Trigonal MnRuCo2Sn2 from first principles

MnRuCo2Sn2 was built from MnRuCo2Ge2 (P-3m1; itself made from MnCoGe by substitution) by replacing Ge by Sn.

Structure relaxed by PBE in the program GPAW. Relaxed separately: the machine-learned potential PET-OMat-S.

Computing times, on virtual CPUs of a shared server
Method | k-points | One run
PBE (GPAW) | 10×10×7 | 2.1 min on 8 CPUs
PET-OMat-S | n/a | under 1 s on 1 CPU
One run is the wall time to compute the 6-atom cell from scratch, at fixed geometry with those k-points, plus any analysis of its bands, orbitals and charges, which differs between methods.

The density of states is a broadened average over interpolated bands, and can be 20% or more from the value at the Fermi level itself. The formation energy's elemental references include antiferromagnetic fcc Mn. Bulk MnRuCo2Sn2 was computed with parallel spins. At its relaxed geometry under PBE, one antiparallel start ends about 30 meV per magnetic atom higher, and no other order was tried.

The crystal is trigonal (P-3m1). Its primitive cell in extended XYZ format, in Å:
6
Lattice="4.3189 0 0 -2.1595 3.7403 0 0 0 5.4835" pbc="T T T"
Mn 0 0 0
Co 0 2.494 4.539
Co 2.159 1.247 0.945
Sn 2.159 1.247 3.851
Sn 0 2.494 1.633
Ru 0 0 2.742

Property | PBE | PET-OMat-S
Formation energy (eV/atom) | −0.040 | −0.060
Spin moment per atom (μB) | 0.88 | n/a
Volume per atom (Å³) | 14.76 | 14.78
Bulk modulus (GPa) | n/a | 161
Density of states at E_F (states/eV per atom) | 0.47 | n/a

It has no band gap in PBE, and the states at the Fermi level are mainly Co d and Ru d.

At 0 K, PET-OMat-S finds no imaginary vibration in a supercell of 48 atoms.